Relaxed structures: SrHfPd2

One point defect at a time was put into SrHfPd2: Pd vacancy; Sr-on-Pd antisite; Hf-on-Pd antisite. The perfect cell has 32 atoms. Its lattice was held, and the atoms relaxed.

SrHfPd2 (P4/mmm), relaxed in r2SCAN (VASP):
{"group": "P4/mmm", "cell": {"a": 3.405, "c": 7.473}, "sites": [["Hf", "1b", 0, 0, 0.5], ["Pd", "2h", 0.5, 0.5, 0.3098], ["Sr", "1a", 0, 0, 0]]}

A neutral Pd vacancy in SrHfPd2 (P4/mmm), 32-atom cell, relaxed in r2SCAN (VASP):
{"group": "I4mm", "cell": {"a": 9.631, "c": 14.946}, "sites": [["Hf", "8d", 0, 0.2501, 0.7514], ["Hf", "8d", 0, 0.2505, 0.249], ["Pd", "2a", 0, 0, 0.3332], ["Pd", "2a", 0, 0, 0.6568], ["Pd", "2a", 0, 0, 0.8495], ["Pd", "4b", 0, 0.5, 0.1547], ["Pd", "4b", 0, 0.5, 0.3447], ["Pd", "8c", 0.2485, 0.2485, 0.6555], ["Pd", "8c", 0.2493, 0.2493, 0.8456], ["Sr", "8d", 0, 0.2491, 0.5002], ["Sr", "8d", 0, 0.2521, 0.0003]]}

A neutral Pd vacancy in SrHfPd2 (P4/mmm), 32-atom cell, relaxed in PBEsol (VASP):
{"group": "I4mm", "cell": {"a": 9.558, "c": 14.771}, "sites": [["Hf", "8d", 0, 0.2502, 0.7514], ["Hf", "8d", 0, 0.2502, 0.2488], ["Pd", "2a", 0, 0, 0.335], ["Pd", "2a", 0, 0, 0.6561], ["Pd", "2a", 0, 0, 0.8496], ["Pd", "4b", 0, 0.5, 0.154], ["Pd", "4b", 0, 0.5, 0.3451], ["Pd", "8c", 0.2481, 0.2481, 0.6549], ["Pd", "8c", 0.2496, 0.2496, 0.8461], ["Sr", "8d", 0, 0.2492, 0.4999], ["Sr", "8d", 0, 0.2518, 0.0005]]}

A neutral Sr-on-Pd antisite in SrHfPd2 (P4/mmm), 32-atom cell, relaxed in r2SCAN (VASP):
{"group": "I4mm", "cell": {"a": 9.631, "c": 14.946}, "sites": [["Hf", "8d", 0, 0.2482, 0.7498], ["Hf", "8d", 0, 0.257, 0.2582], ["Pd", "2a", 0, 0, 0.3364], ["Pd", "2a", 0, 0, 0.6595], ["Pd", "2a", 0, 0, 0.8535], ["Pd", "4b", 0, 0.5, 0.1566], ["Pd", "4b", 0, 0.5, 0.3466], ["Pd", "8c", 0.2432, 0.2432, 0.157], ["Pd", "8c", 0.248, 0.248, 0.8475], ["Sr", "2a", 0, 0, 0.1168], ["Sr", "8d", 0, 0.2441, 0.5061], ["Sr", "8d", 0, 0.2711, 0.9882]]}

A neutral Sr-on-Pd antisite in SrHfPd2 (P4/mmm), 32-atom cell, relaxed in PBEsol (VASP):
{"group": "I4mm", "cell": {"a": 9.558, "c": 14.771}, "sites": [["Hf", "8d", 0, 0.2483, 0.7497], ["Hf", "8d", 0, 0.2564, 0.258], ["Pd", "2a", 0, 0, 0.338], ["Pd", "2a", 0, 0, 0.6587], ["Pd", "2a", 0, 0, 0.8535], ["Pd", "4b", 0, 0.5, 0.156], ["Pd", "4b", 0, 0.5, 0.3469], ["Pd", "8c", 0.2438, 0.2438, 0.1565], ["Pd", "8c", 0.2478, 0.2478, 0.848], ["Sr", "2a", 0, 0, 0.117], ["Sr", "8d", 0, 0.2441, 0.5056], ["Sr", "8d", 0, 0.2711, 0.989]]}

A neutral Hf-on-Pd antisite in SrHfPd2 (P4/mmm), 32-atom cell, relaxed in r2SCAN (VASP):
{"group": "I4mm", "cell": {"a": 9.631, "c": 14.946}, "sites": [["Hf", "2a", 0, 0, 0.1411], ["Hf", "8d", 0, 0.2485, 0.7484], ["Hf", "8d", 0, 0.2528, 0.256], ["Pd", "2a", 0, 0, 0.3442], ["Pd", "2a", 0, 0, 0.658], ["Pd", "2a", 0, 0, 0.8491], ["Pd", "4b", 0, 0.5, 0.1561], ["Pd", "4b", 0, 0.5, 0.3455], ["Pd", "8c", 0.2387, 0.2387, 0.1547], ["Pd", "8c", 0.2473, 0.2473, 0.846], ["Sr", "8d", 0, 0.2472, 0.5038], ["Sr", "8d", 0, 0.2599, 0.9922]]}

A neutral Hf-on-Pd antisite in SrHfPd2 (P4/mmm), 32-atom cell, relaxed in PBEsol (VASP):
{"group": "I4mm", "cell": {"a": 9.558, "c": 14.771}, "sites": [["Hf", "2a", 0, 0, 0.1408], ["Hf", "8d", 0, 0.2487, 0.7487], ["Hf", "8d", 0, 0.2519, 0.2552], ["Pd", "2a", 0, 0, 0.3456], ["Pd", "2a", 0, 0, 0.657], ["Pd", "2a", 0, 0, 0.8495], ["Pd", "4b", 0, 0.5, 0.1552], ["Pd", "4b", 0, 0.5, 0.346], ["Pd", "8c", 0.2424, 0.2424, 0.1542], ["Pd", "8c", 0.2476, 0.2476, 0.8467], ["Sr", "8d", 0, 0.2475, 0.5031], ["Sr", "8d", 0, 0.2596, 0.9933]]}
